Relaxed structures: HfZrS3Se

In HfZrS3Se, every Zr atom was replaced by Ti or Sn. Each began in the structure of HfZrS3Se, and the atoms and the lattice relaxed within its symmetry.

HfZrS3Se (Pm), relaxed in r2SCAN+D3(BJ) (VASP):
{"group": "Pm", "cell": {"a": 5.962, "b": 3.676, "c": 6.361, "beta": 90.17}, "sites": [["Hf", "1a", 0.0076, 0, 0.5028], ["S", "1a", 0.2421, 0, 0.1712], ["S", "1a", 0.765, 0, 0.8295], ["S", "1b", 0.2438, 0.5, 0.663], ["Se", "1b", 0.7366, 0.5, 0.3351], ["Zr", "1b", 0.0049, 0.5, 0.9983]]}

HfZrS3Se (Pm), relaxed in rev-vdW-DF2 (VASP):
{"group": "Pm", "cell": {"a": 5.93, "b": 3.664, "c": 6.339, "beta": 90.17}, "sites": [["Hf", "1a", 0.0082, 0, 0.5029], ["S", "1a", 0.2468, 0, 0.1705], ["S", "1a", 0.7603, 0, 0.8299], ["S", "1b", 0.2489, 0.5, 0.6636], ["Se", "1b", 0.731, 0.5, 0.3347], ["Zr", "1b", 0.0048, 0.5, 0.9983]]}

HfZrS3Se (Pm), relaxed in vdW-DF2 (VASP):
{"group": "Pm", "cell": {"a": 6.176, "b": 3.793, "c": 6.562, "beta": 90.22}, "sites": [["Hf", "1a", 0.0095, 0, 0.5033], ["S", "1a", 0.2352, 0, 0.1707], ["S", "1a", 0.7723, 0, 0.8295], ["S", "1b", 0.2379, 0.5, 0.6635], ["Se", "1b", 0.7408, 0.5, 0.3343], ["Zr", "1b", 0.0043, 0.5, 0.9988]]}

HfZrS3Se (Pm), relaxed in HSE06+D3(BJ) (VASP):
{"group": "Pm", "cell": {"a": 5.745, "b": 3.627, "c": 6.276, "beta": 90.18}, "sites": [["Hf", "1a", 0.0081, 0, 0.5027], ["S", "1a", 0.252, 0, 0.1701], ["S", "1a", 0.7542, 0, 0.8298], ["S", "1b", 0.2546, 0.5, 0.6643], ["Se", "1b", 0.7267, 0.5, 0.3351], ["Zr", "1b", 0.0043, 0.5, 0.998]]}

HfTiS3Se (Pm), relaxed in rev-vdW-DF2 (VASP):
{"group": "Pm", "cell": {"a": 5.849, "b": 3.536, "c": 6.126, "beta": 90.03}, "sites": [["Hf", "1a", 0.0119, 0, 0.5044], ["S", "1a", 0.2414, 0, 0.1557], ["S", "1a", 0.7628, 0, 0.841], ["S", "1b", 0.2547, 0.5, 0.677], ["Se", "1b", 0.7274, 0.5, 0.3227], ["Ti", "1b", 0.0018, 0.5, 0.9992]]}

HfTiS3Se (Pm), relaxed in HSE06+D3(BJ) (VASP):
{"group": "Pm", "cell": {"a": 5.659, "b": 3.498, "c": 6.053, "beta": 90.07}, "sites": [["Hf", "1a", 0.0112, 0, 0.4964], ["S", "1a", 0.2466, 0, 0.846], ["S", "1a", 0.7571, 0, 0.1576], ["S", "1b", 0.2602, 0.5, 0.3217], ["Se", "1b", 0.7234, 0.5, 0.6769], ["Ti", "1b", 0.0014, 0.5, 0.0014]]}

HfSnS3Se (Pm), relaxed in rev-vdW-DF2 (VASP):
{"group": "Pm", "cell": {"a": 5.98, "b": 3.666, "c": 6.456, "beta": 91.42}, "sites": [["Hf", "1a", 0.0277, 0, 0.5028], ["S", "1a", 0.2431, 0, 0.1654], ["S", "1a", 0.7588, 0, 0.8141], ["S", "1b", 0.2542, 0.5, 0.668], ["Se", "1b", 0.7327, 0.5, 0.3443], ["Sn", "1b", 0.9835, 0.5, 0.0055]]}

HfSnS3Se (Pm), relaxed in vdW-DF2 (VASP) (doubtful: this method may have relaxed the cell to another structure than the given one):
{"group": "Pm", "cell": {"a": 6.272, "b": 3.789, "c": 6.808, "beta": 94.39}, "sites": [["Hf", "1a", 0.0444, 0, 0.5084], ["S", "1a", 0.2233, 0, 0.1706], ["S", "1a", 0.777, 0, 0.7985], ["S", "1b", 0.2598, 0.5, 0.6531], ["Se", "1b", 0.7378, 0.5, 0.3443], ["Sn", "1b", 0.9578, 0.5, 0.0251]]}

HfSnS3Se (Pm), relaxed in HSE06+D3(BJ) (VASP):
{"group": "Pm", "cell": {"a": 5.795, "b": 3.626, "c": 6.33, "beta": 91.25}, "sites": [["Hf", "1a", 0.0211, 0, 0.502], ["S", "1a", 0.2481, 0, 0.1623], ["S", "1a", 0.7553, 0, 0.8227], ["S", "1b", 0.2575, 0.5, 0.6693], ["Se", "1b", 0.7286, 0.5, 0.3407], ["Sn", "1b", 0.9895, 0.5, 0.0029]]}

HfTiS3Se (Pm), held on the lattice of HfZrS3Se, relaxed in r2SCAN+D3(BJ) (VASP):
{"group": "Pm", "cell": {"a": 5.961, "b": 3.677, "c": 6.36, "beta": 90.16}, "sites": [["Hf", "1a", 0.0111, 0, 0.5042], ["S", "1a", 0.2257, 0, 0.1581], ["S", "1a", 0.7792, 0, 0.8403], ["S", "1b", 0.237, 0.5, 0.6755], ["Se", "1b", 0.7448, 0.5, 0.3229], ["Ti", "1b", 0.0022, 0.5, 0.999]]}

HfTiS3Se (Pm), held on the lattice of HfZrS3Se, relaxed in rev-vdW-DF2 (VASP):
{"group": "Pm", "cell": {"a": 5.93, "b": 3.666, "c": 6.338, "beta": 90.18}, "sites": [["Hf", "1a", 0.0119, 0, 0.5046], ["S", "1a", 0.2299, 0, 0.1575], ["S", "1a", 0.7749, 0, 0.8404], ["S", "1b", 0.2421, 0.5, 0.676], ["Se", "1b", 0.7389, 0.5, 0.3221], ["Ti", "1b", 0.0024, 0.5, 0.9994]]}

HfTiS3Se (Pm), held on the lattice of HfZrS3Se, relaxed in HSE06+D3(BJ) (VASP):
{"group": "Pm", "cell": {"a": 5.745, "b": 3.628, "c": 6.277, "beta": 90.18}, "sites": [["Hf", "1a", 0.0108, 0, 0.5039], ["S", "1a", 0.2347, 0, 0.1564], ["S", "1a", 0.7695, 0, 0.8416], ["S", "1b", 0.2474, 0.5, 0.678], ["Se", "1b", 0.735, 0.5, 0.3219], ["Ti", "1b", 0.0025, 0.5, 0.9982]]}
